Computed properties of AlWMoNi (F-43m)

AlWMoNi was built from TiWMoNi (F-43m; itself made from Ti2MoAl by substitution) by replacing Ti by Al.

Method
PBE: plane-wave DFT (GPAW), gave the structure
MACE-MPA-0: machine-learned potential, relaxed for itself
LAK: meta-GGA DFT (VASP), at the PBE geometry

Computing times, on virtual CPUs of a shared server
Method | k-points | One run
PBE (GPAW) | 10×10×10 | 2.7 min on 2 CPUs
LAK (VASP) | 10×10×10 | not given
MACE-MPA-0 | n/a | under 1 s on 1 CPU
One run is the wall time to compute the 4-atom cell from scratch, at fixed geometry with those k-points, plus any analysis of its bands, orbitals and charges, which differs between methods.

The density of states is a broadened average over interpolated bands, and can be 20% or more from the value at the Fermi level itself. The properties listed below are for a state with no moment on Ni. The Fermi velocity is from interpolated bands, which at times puts it 10 to 20% too low.

Properties
Property | PBE | MACE-MPA-0 | LAK
Formation energy (eV/atom) | −0.016 | −0.009 | n/a
Volume per atom (Å³) | 14.42 | 14.07 | n/a
Bulk modulus (GPa) | n/a | 200 | n/a
Density of states at E_F (states/eV per atom) | 0.85 | n/a | 0.77
Mean Fermi velocity (10⁵ m/s) | 3.0 | n/a | 3.2

It has no band gap in PBE, and the states at the Fermi level are mainly Ni d and W d.

Stability
At 0 K, MACE-MPA-0 finds no imaginary vibration in a supercell of 32 atoms.

Structure
{"space_group": "F-43m (No. 216)", "abc_angstrom": [6.133, 6.133, 6.133], "angles": [90, 90, 90], "sites": [["Al", "4c", 0.25, 0.25, 0.25], ["Ni", "4b", 0, 0, 0.5], ["Mo", "4a", 0, 0, 0], ["W", "4d", 0.25, 0.25, 0.75]]}